Computed properties of LaPd2SbAs (P4/nmm)

LaPd2SbAs was built from LaPd2SbP (P4/nmm) by replacing P by As.

How was it computed?
r2SCAN: meta-GGA DFT (our DFT code), gave the structure
HSE06: hybrid DFT (our DFT code), relaxed for itself
PBEsol: plane-wave DFT (our DFT code), relaxed for itself

Computing times, on virtual CPUs of a shared AMD EPYC server
Method | k-points | One run
r2SCAN (our DFT code) | 7×7×3 | 60 s on 1 CPU
r2SCAN (VASP) | 7×7×3 | not given
PBEsol (our DFT code) | 7×7×3 | 22 s on 1 CPU
OFR2 (VASP) | 7×7×3 | not given
r2SCAN+SOC (our DFT code) | 7×7×3 | 1.7 min on 2 CPUs
HISS+SOC (our DFT code) | 7×7×3 | 4.6 min on 16 CPUs
HSE06 (our DFT code) | 7×7×3 | 2.5 min on 6 CPUs
One run is the wall time to compute the 10-atom cell from scratch, at fixed geometry with those k-points, plus any analysis of its bands, orbitals and charges, which differs between methods.

HSE06 tends to make a metal's bands too wide and its moments too large, so a GGA is often nearer to measurement. The density of states is a broadened average over interpolated bands, and can be 20% or more from the value at the Fermi level itself. The k-mesh alone can make changes of about 3% in the density of states, so its trend here is hardly resolved.

What does the calculation predict?
Property | Method and value
Formation energy (eV/atom) | r2SCAN gives −1.020, HSE06 gives −1.138, PBEsol gives −0.967
Volume per atom (Å³) | r2SCAN gives 21.35, HSE06 gives 21.10, PBEsol gives 20.70
Density of states within 0.4 eV of E_F (states/eV per atom) | r2SCAN gives 0.36, HSE06 gives 0.27, PBEsol gives 0.37

It has no band gap in r2SCAN. It has none in HISS+SOC or HSE06 either.

What is known of its stability?
At 0 K, the machine-learned potential PET-OMat-S finds no imaginary vibration in a supercell of 40 atoms.

Where are the atoms?
The crystal is tetragonal (P4/nmm). Its primitive cell in JSON:
{"lattice_angstrom": [[4.6013, 0.0, 0.0], [0.0, 4.6013, 0.0], [0.0, 0.0, 10.0844]], "species": ["As", "As", "Pd", "Pd", "Pd", "Pd", "Sb", "Sb", "La", "La"], "fractional": [[0.0, 0.0, 0.5], [0.5, 0.5, 0.5], [0.0, 0.0, 0.0], [0.5, 0.5, 0.0], [0.5, 0.0, 0.6039], [0.0, 0.5, 0.3961], [0.5, 0.0, 0.8647], [0.0, 0.5, 0.1353], [0.5, 0.0, 0.2633], [0.0, 0.5, 0.7367]]}